Relaxed structures: WS2

Biaxial strain was applied to a sheet of WS2 in its plane. Positive strain is tensile. Only the atoms relaxed in the strained cells.

A sheet of WS2, +1.2% biaxial strain in its plane, relaxed in PBEsol (Quantum ESPRESSO):
3
Lattice="3.1825 0 0 -1.5913 2.7561 0 0 0 16.1498" pbc="T T F"
S 0 1.837 6.52
W 1.591 0.919 8.075
S 0 1.837 9.63

A sheet of WS2, +2.4% biaxial strain in its plane, relaxed in PBEsol (Quantum ESPRESSO):
3
Lattice="3.2202 0 0 -1.6101 2.7888 0 0 0 16.1498" pbc="T T F"
S 0 1.859 6.533
W 1.61 0.93 8.075
S 0 1.859 9.617

A sheet of WS2, +4.8% biaxial strain in its plane, relaxed in PBEsol (Quantum ESPRESSO):
3
Lattice="3.2957 0 0 -1.6479 2.8542 0 0 0 16.1498" pbc="T T F"
S 0 1.903 6.558
W 1.648 0.951 8.075
S 0 1.903 9.592
